Trigonal ScBiIn2O6 from first principles

This crystal was derived from YBiIn2O6 (P-3m1; itself made from YScO3 by substitution) by replacing Y by Sc.

How was it computed?
Structure relaxed by PBEsol in the program VASP. Also run on that structure: the hybrid HSEsol (VASP). Relaxed separately: the machine-learned potential MACE-MPA-0.

Computing times, on virtual CPUs of a shared server
Method | k-points | One run
PBEsol (VASP) | 8×8×2 | 2.3 min on 1 CPU
r2SCAN (VASP) | 8×8×2 | 7.2 min on 1 CPU
HSEsol (VASP) | 4×4×1 | 7.1 min on 1 CPU
MACE-MPA-0 | n/a | under 1 s on 1 CPU
One run is the wall time to compute the 10-atom cell from scratch, at fixed geometry with those k-points, plus any analysis of its bands, orbitals and charges, which differs between methods.

A machine-learned potential finds that this structure, once disturbed, distorts and gains at least 31 meV per atom. The HSEsol k-mesh misses a band edge, which was reached by a step of 0.44 eV along the PBEsol bands. Spin-orbit coupling is left out of the properties listed below, though the crystal holds Bi.

Where are the atoms?
The crystal is trigonal (P-3m1). Its primitive cell in fractional coordinates:
a, b, c = 3.593, 3.593, 12.525 Å; α, β, γ = 90°, 90°, 120°
O 0.6667 0.3333 0.5671
O 0.6667 0.3333 0.9069
O 0 0 0.7313
O 0 0 0.2687
O 0.3333 0.6667 0.4329
O 0.3333 0.6667 0.0931
Sc 0 0 0.5
In 0.6667 0.3333 0.7357
In 0.3333 0.6667 0.2643
Bi 0 0 0

What is known of its stability?
At 0 K, MACE-MPA-0 finds it unstable, with imaginary vibration at the zone centre (down to 70i cm⁻¹).

What does the calculation predict?
Method | Band gap (eV) | Formation energy (eV/atom) | Volume per atom (Å³) | Bulk modulus (GPa)
PBEsol | 1.18 | −1.942 | 14.00 | n/a
HSEsol | 2.12 | n/a | n/a | n/a
MACE-MPA-0 | n/a | −2.025 | 14.47 | 139

In PBEsol the gap is indirect; the valence edge is mainly O p and Bi s; the conduction edge is mainly Bi p and O p.